Tetragonal Hf8Al3Pb from first principles

Hf8Al3Pb was derived from Hf2Si (I4/mcm) by replacing Si by Pb, then replacing 75% of the Pb by Al in an ordered pattern.

Method
The geometry is from r2SCAN (500 eV cutoff) under symmetry constraints. Values from the hybrid HSE06, PBEsol and the machine-learned potential PET-OMat-S follow a separate relaxation.

Computing times, on virtual CPUs of a shared AMD EPYC server
Method | k-points | One run
r2SCAN | 6×5×5 | 1.7 min on 1 CPU
PBEsol | 6×5×5 | 66 s on 1 CPU
HSE06 | 6×5×5 | 70 s on 12 CPUs
PET-OMat-S | n/a | under 1 s on 1 CPU
One run is the wall time to compute the 12-atom cell from scratch, at fixed geometry with those k-points, plus any analysis of its bands, orbitals and charges, which differs between methods.

HSE06 tends to make a metal's bands too wide and its moments too large, so a GGA is often nearer to measurement. The density of states is a broadened average over interpolated bands, and can be 20% or more from the value at the Fermi level itself.

Structure
The crystal is tetragonal, P422 (No. 89), with a = 6.836 Å, c = 5.368 Å. Its sites are Al 1b (0, 0, 1/2), 1c (1/2, 1/2, 0), 1a (0, 0, 0); Pb 1d (1/2, 1/2, 1/2); Hf 8p (0.344, 0.146, 0.238).

Properties
Property | Method and value
Formation energy (eV/atom) | r2SCAN gives −0.269, HSE06 gives −0.278, PBEsol gives −0.218, PET-OMat-S gives −0.217
Volume per atom (Å³) | r2SCAN gives 20.90, HSE06 gives 21.11, PBEsol gives 20.47, PET-OMat-S gives 21.12
Bulk modulus (GPa) | PBEsol gives 113, PET-OMat-S gives 105
Density of states within 0.4 eV of E_F (states/eV per atom) | r2SCAN gives 0.83, HSE06 gives 0.63, PBEsol gives 0.92
Shear modulus (GPa) | PBEsol gives 58, PET-OMat-S gives 60
Debye temperature from elasticity (K) | PBEsol gives 272, PET-OMat-S gives 276

It has no band gap in r2SCAN, and the states at the Fermi level are mainly Hf d. It has none in HSE06 either.

Stability
At 0 K, r2SCAN finds no imaginary vibration at the zone centre. Its r2SCAN energy of mixing from Hf2Pb and Hf2Al in the I4/mcm structure is −24 meV/atom.